Relaxed structures from a DFT study of interstitial Fe in InSb (F-43m)

They can include metastable forms and reference structures, such as a clean host or a free molecule. Learned potentials proposed many of the starting structures, and made any amorphous part.

A periodic cell (FeIn27Sb27, charge +2, atomic moments summing to 3.6 μB), relaxed in r2SCAN+rVV10:
55
Lattice="9.7811 0 -9.7811 0 9.7811 -9.7811 9.7811 9.7811 0" pbc="T T T"
Sb 11.451 11.437 -17.904
Sb 14.691 14.644 -17.947
Sb 17.93 17.916 -17.931
Sb 11.413 8.126 -14.672
Sb 14.693 11.362 -14.698
Sb 17.939 14.643 -14.694
Sb 14.684 17.907 -14.697
Sb 8.184 11.441 -14.63
Sb 11.496 14.715 -14.589
In 6.605 6.522 -13.052
In 9.785 9.743 -13.054
In 13.04 12.888 -13.043
Fe 13.065 16.431 -13.015
Sb 14.6 14.684 -11.486
Sb 11.416 4.883 -11.421
Sb 14.67 8.127 -11.416
Sb 8.154 8.156 -11.391
Sb 4.899 11.394 -11.4
Sb 11.387 11.357 -11.389
Sb 17.908 11.43 -11.446
Sb 8.135 14.638 -11.391
Sb 11.38 17.904 -11.408
In 9.801 6.511 -9.801
In 13.058 9.747 -9.785
In 6.532 9.787 -9.771
In 9.783 13.022 -9.785
In 9.725 0.11 -9.709
In 6.551 3.284 -9.748
In 3.249 6.524 -9.7
Sb 4.909 8.159 -8.15
Sb 11.389 8.159 -8.16
Sb 14.633 11.433 -8.174
Sb 8.161 4.935 -8.143
Sb 8.151 11.417 -8.149
Sb 11.39 14.643 -8.145
In 6.593 0.117 -6.577
In 13.054 6.524 -6.615
In 3.256 3.267 -6.499
In 9.781 3.295 -6.525
In 0.003 6.52 -6.518
In 6.502 6.514 -6.506
In 3.247 9.747 -6.517
In 9.774 9.785 -6.529
In 6.516 13.027 -6.521
Sb 4.886 4.886 -4.887
Sb 8.142 8.16 -4.914
Sb 11.401 11.394 -4.9
In 3.263 0.033 -3.259
In 0.017 3.263 -3.264
In 6.498 3.263 -3.258
In 3.261 6.51 -3.261
In 9.684 6.515 -3.254
In 6.517 9.75 -3.248
In 3.263 3.265 -0.02
In 6.519 6.521 -0.004

A periodic cell (FeIn27Sb27, charge +4), relaxed in r2SCAN+rVV10:
55
Lattice="9.7811 0 -9.7811 0 9.7811 -9.7811 9.7811 9.7811 0" pbc="T T T"
Sb 11.495 11.493 -17.854
Sb 14.713 14.646 -17.946
Sb 17.924 17.968 -17.931
In 9.742 6.554 -16.296
In 16.277 13.021 -16.285
In 9.83 13.147 -16.238
Sb 11.389 8.107 -14.663
Sb 14.708 11.29 -14.709
Sb 17.917 14.636 -14.689
Sb 14.628 17.878 -14.663
Sb 8.191 11.462 -14.621
Sb 11.629 14.788 -14.431
In 6.61 6.569 -13.071
In 9.743 9.73 -13.055
In 9.788 3.291 -13.031
In 13.035 6.527 -13.032
In 13.026 12.743 -13.033
Fe 13.038 16.501 -13.019
Sb 14.437 14.764 -11.631
Sb 17.875 11.459 -11.45
Sb 11.404 4.898 -11.412
Sb 8.131 8.142 -11.366
Sb 14.67 8.113 -11.402
Sb 11.346 11.288 -11.356
Sb 4.898 11.411 -11.391
Sb 8.136 14.63 -11.377
Sb 11.422 17.882 -11.4
In 6.482 3.334 -9.781
In 13.05 3.304 -9.804
In 9.773 6.507 -9.777
In 16.316 6.549 -9.772
In 13.053 9.726 -9.765
In 6.519 9.814 -9.758
In 9.781 13.019 -9.778
In 9.733 0.217 -9.669
In 3.231 6.52 -9.645
Sb 14.579 11.466 -8.185
Sb 8.149 4.895 -8.136
Sb 4.913 8.145 -8.146
Sb 11.368 8.142 -8.147
Sb 8.139 11.417 -8.137
Sb 11.344 14.643 -8.12
In 6.58 0.201 -6.596
In 13.056 6.525 -6.638
In 3.23 3.296 -6.481
In 6.505 6.504 -6.509
In 3.229 9.722 -6.516
In 9.771 9.807 -6.528
Sb 4.876 4.891 -4.876
Sb 8.146 8.143 -4.926
Sb 11.374 11.412 -4.889
In 6.492 3.282 -3.251
In 3.245 0.078 -3.247
In 9.647 6.593 -3.183
In 6.534 9.727 -3.231

A periodic cell (FeIn27Sb27, charge +4, atomic moments summing to 3.6 μB), relaxed in r2SCAN+rVV10:
55
Lattice="9.7811 0 -9.7811 0 9.7811 -9.7811 9.7811 9.7811 0" pbc="T T T"
Sb 14.7 14.683 -17.916
Sb 11.513 11.474 -17.836
Sb 17.992 17.976 -17.836
Fe 13.117 13.143 -16.248
Sb 14.647 11.441 -14.686
Sb 11.412 8.126 -14.612
Sb 8.159 11.398 -14.615
Sb 11.432 14.665 -14.649
Sb 17.964 14.699 -14.615
Sb 14.713 17.934 -14.627
In 6.561 6.564 -13.001
In 9.806 9.804 -13.011
In 16.396 9.811 -12.959
In 13.048 13.075 -12.913
Sb 11.416 4.933 -11.394
Sb 8.176 8.176 -11.386
Sb 14.659 8.188 -11.398
Sb 4.939 11.398 -11.401
Sb 11.413 11.397 -11.371
Sb 17.977 11.499 -11.367
Sb 8.18 14.663 -11.389
Sb 14.721 14.699 -11.382
Sb 11.496 17.97 -11.358
In 9.795 0.039 -9.77
In 9.797 6.571 -9.765
In 6.548 9.806 -9.758
In 6.517 3.292 -9.727
In 3.279 6.512 -9.743
In 13.066 9.828 -9.728
In 9.816 13.079 -9.749
Sb 8.165 4.929 -8.155
Sb 4.94 8.129 -8.159
Sb 8.185 11.405 -8.153
Sb 11.419 8.164 -8.142
Sb 14.686 11.427 -8.11
Sb 11.44 14.663 -8.119
In 6.519 0.044 -6.484
In 3.287 3.294 -6.491
In 9.695 3.3 -6.48
In 0.042 6.515 -6.495
In 6.534 6.529 -6.486
In 13.064 6.62 -6.495
In 3.29 9.665 -6.489
In 9.832 9.838 -6.501
In 6.638 13.082 -6.508
Sb 4.913 4.89 -4.87
Sb 8.165 8.187 -4.923
Sb 11.451 11.426 -4.872
In 3.295 0.042 -3.26
In 0.06 3.295 -3.257
In 6.536 3.301 -3.241
In 3.309 6.529 -3.241
In 9.748 6.663 -3.164
In 3.305 3.305 -0.082
In 6.641 6.669 -0.032

A periodic cell (FeIn27Sb27, atomic moments summing to 2.1 μB), relaxed in r2SCAN+rVV10:
55
Lattice="9.7811 0 -9.7811 0 9.7811 -9.7811 9.7811 9.7811 0" pbc="T T T"
Sb 14.748 14.6 -18.004
Sb 17.895 17.955 -17.9
Sb 11.435 11.576 -17.784
In 13.185 16.271 -16.377
In 9.885 13.325 -16.107
Sb 14.847 11.169 -14.834
Sb 11.419 8.128 -14.685
Sb 8.229 11.491 -14.673
Sb 18.003 14.6 -14.746
Sb 14.76 17.962 -14.748
Sb 11.786 14.77 -14.442
In 13.204 12.672 -13.183
In 16.388 16.27 -13.17
In 9.769 9.754 -13.065
In 6.484 12.987 -13.051
In 13.005 19.326 -13.011
In 9.779 16.344 -12.892
Fe 12.384 16.395 -12.397
Sb 14.453 14.779 -11.758
Sb 4.837 11.317 -11.476
Sb 11.416 4.889 -11.417
Sb 8.144 8.11 -11.449
Sb 14.689 8.126 -11.418
Sb 11.456 11.332 -11.443
Sb 17.779 11.583 -11.433
Sb 8.129 14.615 -11.429
Sb 11.148 18.246 -11.161
In 6.335 3.544 -9.861
In 9.789 6.532 -9.782
In 13.078 9.749 -9.756
In 6.508 9.752 -9.829
In 9.836 13.024 -9.848
In 6.562 16.295 -9.806
In 12.869 16.342 -9.778
In 9.512 0.395 -9.513
Sb 4.878 8.077 -8.233
Sb 8.224 11.336 -8.237
Sb 14.679 11.489 -8.217
Sb 8.158 4.912 -8.148
Sb 11.457 8.106 -8.139
Sb 11.407 14.613 -8.133
In 3.238 9.691 -6.617
In 6.605 12.968 -6.603
In 9.802 16.304 -6.556
In 6.552 0.139 -6.538
In 6.518 6.53 -6.528
In 9.823 9.756 -6.523
In 13.037 12.987 -6.491
Sb 4.895 4.873 -4.907
Sb 8.227 8.079 -4.897
Sb 11.465 11.314 -4.845
In 0.05 3.223 -3.27
In 3.277 6.499 -3.272
In 6.63 9.683 -3.233
In 3.272 3.224 -0.05

A periodic cell (FeIn27Sb27, atomic moments summing to 3.4 μB), relaxed in r2SCAN+rVV10:
55
Lattice="9.7811 0 -9.7811 0 9.7811 -9.7811 9.7811 9.7811 0" pbc="T T T"
Sb 14.741 14.686 -18.012
Sb 11.419 11.456 -17.948
Sb 17.953 17.964 -17.932
In 13.066 9.873 -16.293
In 13.19 16.24 -16.234
Sb 11.443 8.203 -14.679
Sb 8.181 11.445 -14.665
Sb 18.033 14.677 -14.731
Sb 14.677 18.062 -14.694
Sb 14.629 11.554 -14.614
Fe 14.518 14.266 -14.601
Sb 11.459 14.636 -14.612
In 16.143 16.151 -13.249
In 13.061 6.555 -13.052
In 9.669 9.671 -13.059
In 16.316 9.872 -13.046
In 12.797 12.895 -12.788
Sb 8.009 7.99 -11.513
Sb 11.428 4.935 -11.418
Sb 14.692 8.201 -11.435
Sb 4.92 11.436 -11.406
Sb 17.961 11.462 -11.402
Sb 14.589 14.623 -11.412
Sb 8.195 14.678 -11.426
Sb 11.431 17.973 -11.41
Sb 11.238 11.203 -11.263
In 9.794 0.03 -9.782
In 6.519 3.288 -9.784
In 3.256 6.548 -9.778
In 9.761 6.556 -9.806
In 6.517 9.713 -9.842
In 13.057 9.699 -9.697
In 9.725 13.023 -9.721
Sb 8.155 4.917 -8.152
Sb 8.142 11.304 -8.159
Sb 14.664 11.434 -8.17
Sb 11.422 14.668 -8.178
Sb 11.448 8.041 -8.08
Sb 4.88 8.183 -8.136
In 6.559 0.08 -6.55
In 0.075 6.569 -6.559
In 6.615 13.073 -6.6
In 3.275 3.287 -6.522
In 9.805 3.299 -6.522
In 6.532 6.556 -6.523
In 9.829 9.743 -6.513
Sb 4.906 4.915 -4.896
Sb 8.15 8.182 -4.874
Sb 11.416 11.434 -4.911
In 0.04 3.282 -3.26
In 6.535 3.287 -3.264
In 9.817 6.557 -3.258
In 3.257 0.073 -3.25
In 6.583 6.58 -0.057
In 3.27 3.286 -0.024

A periodic cell (FeIn27Sb27, charge -2), relaxed in r2SCAN+rVV10:
55
Lattice="9.7811 0 -9.7811 0 9.7811 -9.7811 9.7811 9.7811 0" pbc="T T T"
Sb 14.804 14.491 -18.16
Sb 11.392 11.564 -17.774
Sb 17.662 17.971 -17.678
In 13.196 16.145 -16.598
In 9.971 13.387 -15.969
In 15.887 19.505 -15.886
Sb 14.799 11.207 -14.828
Sb 8.151 11.445 -14.771
Sb 18.159 14.489 -14.846
Sb 11.408 8.147 -14.697
Sb 11.879 15.014 -14.384
Sb 14.414 17.463 -14.391
In 6.85 6.363 -13.214
In 13.168 12.792 -13.199
In 9.744 9.821 -13.094
In 6.588 13.034 -13.056
In 12.877 19.413 -12.907
In 9.993 16.462 -12.782
Fe 12.657 16.749 -12.615
Sb 14.425 14.981 -11.902
Sb 8.204 8.1 -11.465
Sb 4.915 11.31 -11.534
Sb 11.454 11.376 -11.466
Sb 11.43 4.867 -11.434
Sb 14.68 8.152 -11.411
Sb 17.73 11.6 -11.403
Sb 8.233 14.699 -11.447
Sb 11.114 18.355 -11.006
In 12.844 16.39 -9.959
In 3.249 12.887 -9.897
In 15.97 13.42 -9.921
In 9.773 6.475 -9.759
In 6.495 9.683 -9.846
In 9.823 13.013 -9.829
In 6.609 16.319 -9.826
In 13.08 9.828 -9.748
In 9.317 0.387 -9.358
Sb 4.877 8.007 -8.244
Sb 11.465 8.11 -8.191
Sb 8.229 11.271 -8.246
Sb 11.449 14.672 -8.222
Sb 8.174 4.8 -8.15
Sb 14.754 11.45 -8.148
In 3.255 9.68 -6.655
In 6.606 12.932 -6.627
In 13.058 13.028 -6.559
In 9.826 16.329 -6.637
In 6.59 6.501 -6.544
In 9.83 9.695 -6.498
Sb 4.917 4.879 -4.907
Sb 11.5 11.323 -4.905
Sb 8.258 8.039 -4.834
In 3.284 6.513 -3.289
In 6.619 9.705 -3.26
In 9.867 12.914 -3.249

A periodic cell (FeIn27Sb27, charge -2, atomic moments summing to 2.2 μB), relaxed in r2SCAN+rVV10:
55
Lattice="9.7811 0 -9.7811 0 9.7811 -9.7811 9.7811 9.7811 0" pbc="T T T"
Sb 14.812 14.542 -18.128
Sb 11.422 11.584 -17.791
Sb 17.771 17.975 -17.749
In 13.173 16.168 -16.562
In 9.891 13.317 -16.042
In 15.995 19.462 -16.012
Sb 8.13 11.413 -14.759
Sb 18.145 14.527 -14.821
Sb 11.426 8.158 -14.696
Sb 14.762 11.318 -14.75
Sb 11.739 14.927 -14.493
Sb 14.502 17.548 -14.477
In 6.814 6.389 -13.187
In 9.752 9.814 -13.096
In 13.105 12.878 -13.11
In 6.535 12.987 -13.069
In 9.834 16.394 -12.897
In 12.872 19.39 -12.897
Fe 12.642 16.709 -12.65
Sb 14.502 14.94 -11.768
Sb 8.213 8.108 -11.462
Sb 4.886 11.294 -11.507
Sb 8.182 14.632 -11.45
Sb 11.448 4.873 -11.438
Sb 14.709 8.161 -11.411
Sb 11.443 11.351 -11.434
Sb 17.809 11.595 -11.396
Sb 11.043 18.202 -11.057
In 3.28 12.933 -9.874
In 16.018 13.315 -9.904
In 12.883 16.399 -9.857
In 9.79 6.478 -9.778
In 6.52 9.7 -9.845
In 9.809 13 -9.819
In 6.633 16.325 -9.833
In 13.098 9.813 -9.742
In 9.435 0.366 -9.418
Sb 8.157 4.845 -8.171
Sb 4.875 8.087 -8.209
Sb 11.467 8.112 -8.197
Sb 8.207 11.295 -8.214
Sb 11.451 14.63 -8.202
Sb 14.76 11.427 -8.129
In 6.559 6.503 -6.561
In 3.268 9.755 -6.597
In 6.592 12.969 -6.6
In 9.856 16.32 -6.625
In 9.835 9.705 -6.522
In 13.067 12.997 -6.541
Sb 4.909 4.879 -4.91
Sb 8.192 8.1 -4.876
Sb 11.498 11.307 -4.897
In 3.296 6.532 -3.279
In 9.881 12.937 -3.271
In 6.608 9.768 -3.246

A periodic cell (FeIn27Sb27, charge -2, atomic moments summing to 3.1 μB), relaxed in r2SCAN+rVV10:
55
Lattice="9.7811 0 -9.7811 0 9.7811 -9.7811 9.7811 9.7811 0" pbc="T T T"
Sb 14.885 14.734 -18.093
Sb 17.977 18.022 -17.989
Sb 11.478 11.52 -17.938
In 9.829 13.106 -16.281
In 13.197 10.052 -16.204
In 13.368 15.881 -16.02
Sb 18.06 14.726 -14.839
Sb 11.501 8.304 -14.689
Sb 8.195 11.42 -14.678
Sb 14.753 11.939 -14.736
Sb 14.697 18.033 -14.698
Sb 11.336 14.545 -14.373
Fe 13.907 14.271 -13.925
In 15.983 15.9 -13.327
In 16.229 10.079 -13.186
In 13.078 6.599 -13.058
In 9.558 9.541 -13.051
In 12.587 12.381 -12.764
Sb 7.906 7.782 -11.567
Sb 14.706 8.332 -11.511
Sb 17.966 11.531 -11.463
Sb 8.204 14.727 -11.459
Sb 11.459 4.949 -11.437
Sb 4.952 11.434 -11.42
Sb 14.306 14.46 -11.362
Sb 11.421 18.043 -11.424
Sb 11.04 10.934 -11.049
In 6.581 9.667 -9.903
In 9.814 0.143 -9.797
In 3.28 6.645 -9.777
In 9.801 6.594 -9.776
In 9.772 13.099 -9.762
In 16.283 13.121 -9.845
In 13.056 9.561 -9.578
Sb 8.303 11.234 -8.273
Sb 8.153 4.906 -8.154
Sb 14.677 11.439 -8.204
Sb 11.453 14.738 -8.182
Sb 4.898 8.27 -8.113
Sb 11.603 7.792 -7.904
In 6.789 13.036 -6.798
In 6.549 0.07 -6.563
In 3.299 3.305 -6.555
In 0.12 6.668 -6.569
In 9.936 9.658 -6.567
In 6.553 6.59 -6.544
Sb 4.925 4.944 -4.907
Sb 8.11 8.293 -4.9
Sb 11.433 11.451 -4.949
In 3.287 0.084 -3.287
In 6.563 3.29 -3.284
In 0.05 3.354 -3.334
In 9.748 6.666 -3.28
In 6.582 6.672 -0.169
In 3.347 3.343 -0.029

A periodic cell (FeIn27Sb27, charge -1, atomic moments summing to 1.6 μB), relaxed in r2SCAN+rVV10:
55
Lattice="9.7811 0 -9.7811 0 9.7811 -9.7811 9.7811 9.7811 0" pbc="T T T"
Sb 14.819 14.529 -18.128
Sb 11.402 11.559 -17.788
Sb 17.752 17.962 -17.749
In 13.208 16.172 -16.559
In 9.886 13.311 -16.062
In 16.04 19.53 -16.037
Sb 14.781 11.271 -14.773
Sb 18.128 14.529 -14.814
Sb 11.416 8.138 -14.694
Sb 8.157 11.428 -14.714
Sb 11.786 14.885 -14.505
Sb 14.541 17.613 -14.526
In 16.573 16.177 -13.193
In 9.76 9.782 -13.074
In 13.133 12.819 -13.13
In 6.531 13.01 -13.051
In 9.871 16.4 -12.914
In 12.876 19.414 -12.9
Fe 12.659 16.713 -12.667
Sb 14.498 14.898 -11.783
Sb 4.872 11.319 -11.495
Sb 8.21 14.647 -11.464
Sb 11.434 4.877 -11.427
Sb 8.182 8.107 -11.448
Sb 14.699 8.142 -11.409
Sb 11.447 11.341 -11.437
Sb 17.774 11.578 -11.4
Sb 11.053 18.215 -11.072
In 3.259 12.945 -9.854
In 16.05 13.323 -9.87
In 12.889 16.408 -9.872
In 9.79 6.498 -9.774
In 6.509 9.728 -9.836
In 9.824 13.009 -9.829
In 6.632 16.31 -9.842
In 13.084 9.783 -9.747
In 9.412 0.357 -9.422
Sb 8.161 4.854 -8.157
Sb 4.875 8.088 -8.214
Sb 11.464 8.106 -8.169
Sb 8.223 11.306 -8.224
Sb 11.451 14.65 -8.213
Sb 14.713 11.437 -8.142
In 6.548 6.513 -6.551
In 3.253 9.73 -6.596
In 6.602 12.958 -6.599
In 9.84 16.314 -6.622
In 9.835 9.726 -6.511
In 13.042 13.019 -6.529
Sb 4.909 4.878 -4.91
Sb 8.205 8.094 -4.881
Sb 11.478 11.333 -4.877
In 3.289 6.517 -3.278
In 6.602 9.732 -3.246
In 9.854 12.953 -3.248

A periodic cell (FeIn27Sb27, charge -1, atomic moments summing to 2.6 μB), relaxed in r2SCAN+rVV10:
55
Lattice="9.7811 0 -9.7811 0 9.7811 -9.7811 9.7811 9.7811 0" pbc="T T T"
Sb 14.73 14.567 -18.028
Sb 17.939 17.913 -17.925
Sb 11.423 11.608 -17.769
In 13.229 16.283 -16.388
In 9.908 13.386 -16.068
Sb 14.898 17.983 -14.869
Sb 14.833 11.212 -14.811
Sb 11.431 8.139 -14.685
Sb 8.24 11.506 -14.692
Sb 18.032 14.559 -14.728
Sb 11.785 14.87 -14.416
In 13.191 12.748 -13.179
In 16.408 16.274 -13.21
In 9.774 9.773 -13.07
In 6.442 12.923 -13.055
In 13.035 19.062 -13.067
In 9.739 16.341 -12.824
Fe 12.349 16.484 -12.376
Sb 14.415 14.883 -11.772
Sb 8.154 8.111 -11.465
Sb 4.769 11.22 -11.546
Sb 11.421 4.88 -11.414
Sb 14.69 8.138 -11.416
Sb 11.459 11.363 -11.449
Sb 17.767 11.611 -11.402
Sb 8.078 14.571 -11.425
Sb 11.074 18.293 -11.105
In 6.494 9.757 -9.856
In 3.275 12.946 -9.868
In 16.056 13.384 -9.894
In 9.787 6.534 -9.78
In 13.074 9.769 -9.758
In 9.82 13.025 -9.833
In 6.543 16.28 -9.806
In 12.802 16.374 -9.754
In 9.485 0.411 -9.473
Sb 8.149 4.917 -8.151
Sb 4.866 8.084 -8.234
Sb 8.219 11.31 -8.231
Sb 14.693 11.501 -8.224
Sb 11.47 8.107 -8.14
Sb 11.416 14.58 -8.102
In 6.642 0.146 -6.633
In 3.245 9.723 -6.617
In 6.61 12.972 -6.612
In 0.038 6.497 -6.529
In 6.521 6.547 -6.528
In 9.841 9.754 -6.502
In 13.04 12.936 -6.454
Sb 4.898 4.868 -4.907
Sb 8.223 8.083 -4.869
Sb 11.525 11.23 -4.784
In 3.28 6.496 -3.269
In 9.864 12.947 -3.258
In 6.632 9.715 -3.223

A periodic cell (FeIn27Sb27, charge -1, atomic moments summing to 3.9 μB), relaxed in r2SCAN+rVV10:
55
Lattice="9.7811 0 -9.7811 0 9.7811 -9.7811 9.7811 9.7811 0" pbc="T T T"
Sb 14.726 14.532 -18.04
Sb 17.94 17.869 -17.915
Sb 11.416 11.555 -17.807
In 13.238 16.3 -16.44
Sb 14.99 17.92 -14.94
Sb 11.433 8.144 -14.671
Sb 14.72 11.39 -14.69
Sb 8.233 11.495 -14.676
Sb 18.077 14.503 -14.693
Sb 11.611 14.874 -14.611
In 16.491 16.272 -13.219
In 13.149 19.019 -13.159
In 13.137 13.048 -13.057
In 9.832 9.817 -13.046
In 6.446 12.94 -13.039
Fe 12.345 16.421 -12.457
Sb 4.792 11.198 -11.556
Sb 14.596 15.009 -11.565
Sb 8.197 8.15 -11.472
Sb 11.433 4.848 -11.424
Sb 14.683 8.144 -11.424
Sb 11.456 11.461 -11.422
Sb 17.829 11.553 -11.389
Sb 8.102 14.557 -11.396
Sb 11.121 18.307 -11.205
In 3.279 12.911 -9.884
In 16.143 13.289 -9.88
In 9.819 6.542 -9.812
In 6.481 9.723 -9.849
In 13.069 9.805 -9.798
In 9.762 12.977 -9.742
In 12.734 16.345 -9.712
In 9.513 0.303 -9.496
Sb 8.132 4.981 -8.174
Sb 4.808 8.119 -8.208
Sb 11.482 8.13 -8.176
Sb 8.161 11.261 -8.171
Sb 14.699 11.497 -8.222
Sb 11.385 14.549 -8.051
In 6.677 0.162 -6.668
In 6.589 12.978 -6.566
In 0.027 6.478 -6.489
In 6.469 6.559 -6.535
In 9.852 9.733 -6.497
In 3.266 9.784 -6.532
In 9.818 3.514 -6.407
In 13.036 12.91 -6.445
Sb 4.892 4.851 -4.906
Sb 8.146 8.136 -4.891
Sb 11.566 11.176 -4.788
In 3.279 6.486 -3.268
In 9.913 12.87 -3.253
In 6.559 9.786 -3.241
In 9.649 6.575 -3.1
In 6.523 6.493 -0.029

A periodic cell (FeIn27Sb27, charge +1, atomic moments summing to 2.9 μB), relaxed in r2SCAN+rVV10:
55
Lattice="9.7811 0 -9.7811 0 9.7811 -9.7811 9.7811 9.7811 0" pbc="T T T"
In 16.32 16.307 -19.545
Sb 14.698 14.623 -17.961
Sb 11.452 11.455 -17.887
Sb 17.944 17.963 -17.94
In 9.83 13.123 -16.266
In 19.542 16.298 -16.312
Sb 14.776 17.905 -14.772
Sb 11.406 8.114 -14.675
Sb 14.676 11.367 -14.682
Sb 17.954 14.613 -14.697
Sb 8.207 11.46 -14.64
Sb 11.506 14.775 -14.574
In 6.598 6.51 -13.092
In 9.782 9.743 -13.054
In 13.043 19.46 -13.053
In 13.039 12.939 -13.035
Fe 13.063 16.617 -13.039
Sb 14.576 14.755 -11.491
Sb 11.412 4.877 -11.413
Sb 8.148 8.139 -11.409
Sb 14.677 8.121 -11.409
Sb 4.865 11.345 -11.438
Sb 11.394 11.364 -11.4
Sb 17.886 11.461 -11.436
Sb 8.115 14.615 -11.385
Sb 11.322 17.89 -11.33
In 6.502 3.353 -9.802
In 9.792 6.514 -9.789
In 6.51 9.765 -9.791
In 13.062 9.756 -9.785
In 9.775 13.004 -9.778
In 9.742 0.149 -9.733
In 3.197 6.513 -9.682
Sb 11.408 8.151 -8.159
Sb 8.141 11.379 -8.154
Sb 14.648 11.46 -8.2
Sb 8.163 4.914 -8.142
Sb 4.895 8.14 -8.148
Sb 11.377 14.61 -8.115
In 6.595 0.154 -6.585
In 13.096 6.525 -6.611
In 3.257 3.232 -6.487
In 6.513 6.509 -6.509
In 3.248 9.743 -6.516
In 9.784 9.773 -6.52
In 6.516 13.004 -6.522
Sb 4.884 4.878 -4.886
Sb 8.142 8.152 -4.899
Sb 11.43 11.347 -4.871
In 0.031 3.235 -3.265
In 6.486 3.233 -3.257
In 3.26 6.503 -3.255
In 9.679 6.514 -3.213
In 6.518 9.757 -3.243
In 3.272 3.239 -0.033

A periodic cell (FeIn27Sb27, charge +1, atomic moments summing to 4.1 μB), relaxed in r2SCAN+rVV10:
55
Lattice="9.7811 0 -9.7811 0 9.7811 -9.7811 9.7811 9.7811 0" pbc="T T T"
Sb 14.684 14.639 -17.969
Sb 11.418 11.423 -17.929
Sb 17.931 17.913 -17.931
In 9.79 6.53 -16.291
In 13.024 9.787 -16.3
In 16.301 13.049 -16.303
Sb 11.413 8.154 -14.667
Sb 8.157 11.423 -14.671
Sb 14.688 11.396 -14.692
Sb 17.96 14.642 -14.682
Sb 14.659 17.861 -14.676
Sb 11.469 14.725 -14.613
In 9.778 9.786 -13.057
In 6.619 6.519 -13.034
In 13.045 6.53 -13.04
In 3.265 9.776 -13.04
In 16.299 9.793 -13.024
In 13.037 12.94 -13.043
Fe 13.067 16.377 -13.018
Sb 14.622 14.697 -11.463
Sb 11.421 4.891 -11.419
Sb 8.17 8.172 -11.395
Sb 14.67 8.157 -11.413
Sb 4.895 11.381 -11.412
Sb 11.388 11.393 -11.393
Sb 17.932 11.423 -11.414
Sb 8.113 14.639 -11.4
Sb 11.407 17.862 -11.428
In 6.533 3.28 -9.768
In 9.793 6.513 -9.79
In 16.294 6.528 -9.79
In 6.534 9.787 -9.767
In 13.059 9.792 -9.784
In 9.779 13.049 -9.781
In 9.745 0.031 -9.741
In 3.268 6.52 -9.686
Sb 11.398 8.178 -8.175
Sb 14.667 11.425 -8.152
Sb 8.16 4.921 -8.144
Sb 4.904 8.174 -8.132
Sb 8.152 11.423 -8.148
Sb 11.399 14.646 -8.124
In 6.559 0.033 -6.558
In 13.035 6.51 -6.634
In 3.268 3.25 -6.498
In 9.797 3.291 -6.51
In 6.513 6.514 -6.511
In 9.773 9.784 -6.53
Sb 4.884 4.892 -4.884
Sb 8.126 8.181 -4.905
Sb 11.412 11.383 -4.893
In 0.025 3.245 -3.251
In 6.499 3.24 -3.272
In 9.668 6.512 -3.27
In 3.253 3.24 -0.025

A periodic cell (FeIn27Sb27, charge +1, atomic moments summing to 2.8 μB), relaxed in r2SCAN+rVV10:
55
Lattice="9.7811 0 -9.7811 0 9.7811 -9.7811 9.7811 9.7811 0" pbc="T T T"
In 13.057 13.05 -19.519
In 16.303 16.29 -19.53
Sb 11.435 11.394 -17.915
Sb 14.679 14.676 -17.894
Sb 17.963 17.908 -17.926
In 9.788 6.519 -16.256
In 9.88 13.053 -16.275
In 16.316 13.057 -16.268
In 13.055 16.313 -16.28
In 16.325 19.46 -16.273
Sb 11.436 8.166 -14.674
Sb 8.111 11.448 -14.589
Sb 14.687 11.431 -14.643
Sb 11.428 14.703 -14.624
Sb 17.93 14.685 -14.635
Sb 14.661 17.932 -14.619
In 9.766 3.276 -13.003
In 6.542 6.539 -13
In 13.039 6.565 -12.993
In 9.849 9.779 -13.014
In 16.315 9.796 -13.03
In 13.062 13.055 -13.015
In 9.785 16.331 -13.006
Sb 11.439 4.876 -11.397
Sb 8.174 8.174 -11.391
Sb 14.712 8.163 -11.384
Sb 4.901 11.429 -11.366
Sb 11.43 11.447 -11.375
Sb 17.939 11.406 -11.381
Sb 8.18 14.692 -11.371
Sb 14.661 14.709 -11.382
Sb 11.438 17.951 -11.398
In 6.533 3.293 -9.816
In 9.861 6.554 -9.802
In 0.018 9.778 -9.764
In 6.554 9.806 -9.76
In 13.072 9.786 -9.783
In 3.26 6.551 -9.735
In 9.788 13.052 -9.736
Sb 8.168 4.958 -8.112
Sb 4.916 8.177 -8.143
Sb 11.441 8.179 -8.117
Sb 8.158 11.43 -8.117
Sb 11.411 14.695 -8.123
Sb 14.636 11.46 -8.047
Fe 7.233 2.542 -7.178
In 6.524 6.581 -6.475
In 3.305 9.795 -6.497
In 9.801 9.81 -6.503
In 3.221 3.337 -6.421
Sb 8.182 8.184 -4.866
Sb 4.897 4.951 -4.845
Sb 11.398 11.434 -4.846
In 3.274 0.048 -3.232
In 6.487 3.331 -3.18
